Trigonal GeGa2Sb2Te7 from first principles

This crystal was modelled from GeBi2Sb2Te7 (P-3m1; itself made from GeBi4Te7 by substitution) by replacing Bi by Ga.

How was it computed?
The geometry is from rev-vdW-DF2 (VASP, 500 eV cutoff) under symmetry constraints.

Computing times, on virtual CPUs of a shared server
Method | k-points | One run
rev-vdW-DF2 (VASP) | 8×8×1 | not given
MS2 (GPAW) | 8×8×1 | 22 min on 8 CPUs
HSE06 (VASP) | 5×5×1 | not given
One run is the wall time to compute the 12-atom cell from scratch, at fixed geometry with those k-points, plus any analysis of its bands, orbitals and charges, which differs between methods.

The density of states is a broadened average over interpolated bands, and can be 20% or more from the value at the Fermi level itself. The orbitals' densities at the program's own Fermi level add up to more than the rev-vdW-DF2 density of states. Two such values in three are over 10% too low, and some by half.

Where are the atoms?
{"space_group": "P-3m1 (No. 164)", "abc_angstrom": [4.186, 4.186, 22.973], "angles": [90, 90, 120], "sites": [["Ge", "1a", 0, 0, 0], ["Sb", "2d", 0.6667, 0.3333, 0.1659], ["Te", "2d", 0.3333, 0.6667, 0.0751], ["Te", "1b", 0, 0, 0.5], ["Te", "2c", 0, 0, 0.2432], ["Te", "2d", 0.3333, 0.6667, 0.36], ["Ga", "2d", 0.6667, 0.3333, 0.4212]]}

What does the calculation predict?
Method | Formation energy (eV/atom) | Volume per atom (Å³) | Density of states within 0.4 eV of E_F (states/eV per atom)
rev-vdW-DF2 | −0.136 | 29.04 | 0.30

It has no band gap in rev-vdW-DF2, and the states at the Fermi level are mainly Te p.